Relaxed structures: TiH2

In TiH2, one H atom in 16 was replaced by N, O or F. All runs used one cell of 24 atoms, in which the atoms and the lattice relaxed.

N substituting for H in TiH2 (Fm-3m), 1 in 16, relaxed in r2SCAN (VASP):
{"group": "F-43m", "cell": {"a": 8.93}, "sites": [["H", "4b", 0, 0, 0.5], ["H", "4c", 0.25, 0.25, 0.25], ["H", "4d", 0.25, 0.25, 0.75], ["H", "24f", 0, 0, 0.2577], ["H", "24g", 0.0028, 0.25, 0.75], ["N", "4a", 0, 0, 0], ["Ti", "16e", 0.1239, 0.1239, 0.1239], ["Ti", "16e", 0.1254, 0.1254, 0.6254]]}

N substituting for H in TiH2 (Fm-3m), 1 in 16, relaxed in PBEsol (VASP):
{"group": "F-43m", "cell": {"a": 8.859}, "sites": [["H", "4b", 0, 0, 0.5], ["H", "4c", 0.25, 0.25, 0.25], ["H", "4d", 0.25, 0.25, 0.75], ["H", "24f", 0, 0, 0.2573], ["H", "24g", 0.0028, 0.25, 0.75], ["N", "4a", 0, 0, 0], ["Ti", "16e", 0.1239, 0.1239, 0.1239], ["Ti", "16e", 0.1254, 0.1254, 0.6254]]}

O substituting for H in TiH2 (Fm-3m), 1 in 16, relaxed in r2SCAN (VASP):
{"group": "F-43m", "cell": {"a": 8.916}, "sites": [["H", "4b", 0, 0, 0.5], ["H", "4c", 0.25, 0.25, 0.25], ["H", "4d", 0.25, 0.25, 0.75], ["H", "24f", 0, 0, 0.2567], ["H", "24g", 0.0022, 0.25, 0.75], ["O", "4a", 0, 0, 0], ["Ti", "16e", 0.1254, 0.1254, 0.6254], ["Ti", "16e", 0.126, 0.126, 0.126]]}

O substituting for H in TiH2 (Fm-3m), 1 in 16, relaxed in PBEsol (VASP):
{"group": "F-43m", "cell": {"a": 8.846}, "sites": [["H", "4b", 0, 0, 0.5], ["H", "4c", 0.25, 0.25, 0.25], ["H", "4d", 0.25, 0.25, 0.75], ["H", "24f", 0, 0, 0.2567], ["H", "24g", 0.0023, 0.25, 0.75], ["O", "4a", 0, 0, 0], ["Ti", "16e", 0.1254, 0.1254, 0.6254], ["Ti", "16e", 0.1259, 0.1259, 0.1259]]}

F substituting for H in TiH2 (Fm-3m), 1 in 16, relaxed in r2SCAN (VASP):
{"group": "F-43m", "cell": {"a": 8.945}, "sites": [["F", "4a", 0, 0, 0], ["H", "4b", 0, 0, 0.5], ["H", "4c", 0.25, 0.25, 0.25], ["H", "4d", 0.25, 0.25, 0.75], ["H", "24f", 0, 0, 0.2544], ["H", "24g", 0.0014, 0.25, 0.75], ["Ti", "16e", 0.1255, 0.1255, 0.6255], ["Ti", "16e", 0.1309, 0.1309, 0.1309]]}

F substituting for H in TiH2 (Fm-3m), 1 in 16, relaxed in PBEsol (VASP):
{"group": "F-43m", "cell": {"a": 8.873}, "sites": [["F", "4a", 0, 0, 0], ["H", "4b", 0, 0, 0.5], ["H", "4c", 0.25, 0.25, 0.25], ["H", "4d", 0.25, 0.25, 0.75], ["H", "24f", 0, 0, 0.2546], ["H", "24g", 0.0016, 0.25, 0.75], ["Ti", "16e", 0.1254, 0.1254, 0.6254], ["Ti", "16e", 0.1306, 0.1306, 0.1306]]}
